Relaxed structures: InSb

One point defect at a time was put into InSb: In vacancy; Sb vacancy; In-on-Sb antisite. The perfect cell has 36 atoms. Its lattice was held, and the atoms relaxed.

A neutral In vacancy in InSb (P3m1), 36-atom cell, spin-polarized, relaxed in PBE:
{"group": "R3m", "cell": {"a": 14.043, "c": 23.099}, "sites": [["In", "3a", 0, 0, 0.3875], ["In", "3a", 0, 0, 0.7217], ["In", "9b", 0.2092, 0.1046, 0.8909], ["In", "9b", 0.2218, 0.4435, 0.2217], ["In", "9b", 0.2222, 0.4443, 0.8846], ["In", "18c", 0.0072, 0.3375, 0.7226], ["Sb", "3a", 0, 0, 0.2632], ["Sb", "3a", 0, 0, 0.5969], ["Sb", "3a", 0, 0, 0.9505], ["Sb", "9b", 0.1975, 0.0987, 0.0934], ["Sb", "9b", 0.2215, 0.1107, 0.765], ["Sb", "9b", 0.2217, 0.4434, 0.0968], ["Sb", "18c", 0.0002, 0.3317, 0.9302]]}

A neutral Sb vacancy in InSb (P3m1), 36-atom cell, spin-polarized, relaxed in PBE:
35
Lattice="7.6997 -4.0539 -7.0215 7.6997 -4.0539 7.0215 -7.6997 -8.1077 0" pbc="T T T"
Sb 4.771 -10.796 -4.679
In 0.003 -10.733 -4.572
In 4.417 -5.367 -4.61
Sb 8.642 -5.349 -4.58
In 0.111 -6.284 -2.799
In 3.724 -9.472 -2.368
Sb 8.659 -9.426 -2.373
In -3.915 -9.4 -2.259
Sb 0.867 -9.198 -2.321
Sb 12.47 -6.766 -2.325
Sb 4.795 -6.795 -2.208
In 7.703 -6.704 -2.217
In 7.447 -11.015 -0.349
Sb 0.915 -5.401 -0.067
Sb 8.659 -13.561 0.015
In 3.724 -13.535 -0.023
In -0.002 -10.832 -0.034
Sb 4.638 -10.793 0.034
Sb 12.534 -10.818 -0.009
In -3.842 -5.411 -0.028
Sb 4.808 -2.691 0.025
In 3.785 -5.367 0.094
In 0.069 -2.663 0.073
Sb 8.567 -5.523 0.238
Sb 0.889 -9.464 2.336
In -0.051 -6.751 2.288
In -3.865 -9.45 2.36
Sb 4.887 -6.78 2.358
Sb 12.495 -6.627 2.376
In 3.747 -9.398 2.451
In 7.81 -7.394 2.522
In -0.051 -10.863 4.662
Sb 4.887 -10.787 4.671
Sb 8.615 -5.469 4.654
In 3.858 -5.43 4.664

A neutral In-on-Sb antisite in InSb (P3m1), 36-atom cell, spin-polarized, relaxed in PBE:
{"group": "R3m", "cell": {"a": 14.043, "c": 23.099}, "sites": [["In", "3a", 0, 0, 0.0542], ["In", "3a", 0, 0, 0.3893], ["In", "3a", 0, 0, 0.7212], ["In", "3a", 0, 0, 0.9334], ["In", "9b", 0.2196, 0.1098, 0.8855], ["In", "9b", 0.2216, 0.4432, 0.8909], ["In", "9b", 0.2221, 0.4442, 0.2217], ["In", "18c", 0.0033, 0.3356, 0.7223], ["Sb", "3a", 0, 0, 0.2647], ["Sb", "3a", 0, 0, 0.5966], ["Sb", "9b", 0.2205, 0.1102, 0.0999], ["Sb", "9b", 0.2213, 0.4426, 0.4283], ["Sb", "9b", 0.222, 0.444, 0.0972], ["Sb", "18c", 0.0026, 0.3345, 0.5976]]}
